Relaxed structures: In3Ga2P3As2

In In3Ga2P3As2, one In atom in 9 (site 2 of 3) was replaced by Cd, Sn or Pb. All runs used one cell of 30 atoms, in which the atoms and the lattice relaxed.

In3Ga2P3As2 (Cm), relaxed in PBE (VASP):
{"group": "Cm", "cell": {"a": 7.2, "b": 4.158, "c": 17.104, "beta": 98.08}, "sites": [["As", "2a", 0.152, 0.5, 0.9556], ["As", "2a", 0.3528, 0.5, 0.5578], ["Ga", "2a", 0.001, 0, 0.0025], ["Ga", "2a", 0.2017, 0, 0.6047], ["In", "2a", 0.0992, 0.5, 0.7979], ["In", "2a", 0.2998, 0.5, 0.4001], ["In", "2a", 0.3987, 0, 0.1955], ["P", "2a", 0.0479, 0, 0.143], ["P", "2a", 0.2483, 0, 0.7453], ["P", "2a", 0.4487, 0, 0.3473]]}

Cd substituting for In (site 2 of 3) in In3Ga2P3As2 (Cm), 1 in 9, relaxed in PBE (VASP):
30
Lattice="-6.2305 -3.5972 -0.0303 6.2302 -3.5967 0.0151 2.1387 1.2348 16.9272" pbc="T T T"
As 0.004 -4.794 0.737
As -2.072 -1.196 0.743
As 2.081 -1.196 0.752
In 0.012 -4.793 3.41
In -2.062 -1.19 3.416
In 2.085 -1.19 3.426
P -4.143 -2.392 4.287
P 0.008 -2.399 4.297
P 4.157 -2.39 4.312
Ga -4.144 -2.392 6.684
Ga 0.025 -2.363 6.692
Ga 4.196 -2.394 6.707
As -2.055 -3.586 7.476
As 2.097 -3.583 7.491
As 0.017 0.01 7.5
In -2.039 -3.578 10.168
In 2.112 -3.573 10.183
Cd 0.039 0.022 10.168
P 0.032 -4.779 11.024
P -2.048 -1.183 11.019
P 2.107 -1.18 11.04
In 0.059 -4.749 13.57
In -2.025 -1.169 13.569
In 2.147 -1.172 13.585
P -4.106 -2.371 14.467
P 0.056 -2.357 14.487
P 4.217 -2.37 14.502
Ga -4.083 -2.357 16.843
Ga 0.071 -2.355 16.861
Ga 4.227 -2.358 16.876

Sn substituting for In (site 2 of 3) in In3Ga2P3As2 (Cm), 1 in 9, relaxed in PBE (VASP):
30
Lattice="-6.2829 -3.6275 0.003 6.2793 -3.6212 -0.0015 2.0883 1.2057 16.9041" pbc="T T T"
As 0 -4.831 0.74
As -2.094 -1.209 0.738
As 2.096 -1.206 0.739
In -0.005 -4.831 3.413
In -2.099 -1.212 3.411
In 2.093 -1.209 3.412
P -4.193 -2.421 4.299
P -0.002 -2.414 4.298
P 4.188 -2.416 4.296
Ga -4.172 -2.409 6.679
Ga -0.002 -2.435 6.677
Ga 4.169 -2.405 6.675
As -2.094 -3.626 7.45
As 2.092 -3.621 7.448
As 0.001 0.001 7.432
In -2.101 -3.629 10.105
In 2.086 -3.627 10.103
Sn -0.007 -0.004 10.136
P -0.006 -4.824 11.039
P -2.112 -1.219 11.04
P 2.098 -1.214 11.037
In -0.009 -4.842 13.643
In -2.099 -1.212 13.645
In 2.082 -1.208 13.641
P -4.194 -2.421 14.497
P -0.007 -2.422 14.491
P 4.178 -2.416 14.49
Ga -4.193 -2.421 16.901
Ga -0.006 -2.421 16.897
Ga 4.18 -2.417 16.895

Pb substituting for In (site 2 of 3) in In3Ga2P3As2 (Cm), 1 in 9, relaxed in PBE (VASP):
30
Lattice="-6.2842 -3.6282 0.0003 6.2834 -3.6268 -0.0001 2.0941 1.2091 16.9936" pbc="T T T"
As 0.002 -4.837 0.748
As 2.095 -1.207 0.748
As -2.092 -1.208 0.76
In -0.002 -4.841 3.423
In -2.093 -1.208 3.431
In 2.089 -1.208 3.423
P -4.189 -2.418 4.308
P 0 -2.425 4.308
P 4.183 -2.414 4.308
Ga -4.167 -2.406 6.692
Ga 0.002 -2.445 6.691
Ga 4.167 -2.403 6.691
As 0 0 7.372
As -2.093 -3.626 7.495
As 2.096 -3.627 7.495
In -2.097 -3.628 10.166
In 2.093 -3.629 10.166
Pb -0.003 -0.002 10.175
P -0.003 -4.742 11.134
P -2.18 -1.259 11.136
P 2.176 -1.258 11.134
In -0.001 -4.824 13.72
In -2.106 -1.216 13.723
In 2.105 -1.216 13.72
P -4.199 -2.425 14.581
P 0 -2.408 14.584
P 4.198 -2.423 14.583
Ga 0.001 -2.414 16.981
Ga 4.194 -2.419 16.981
Ga 2.092 1.208 16.977
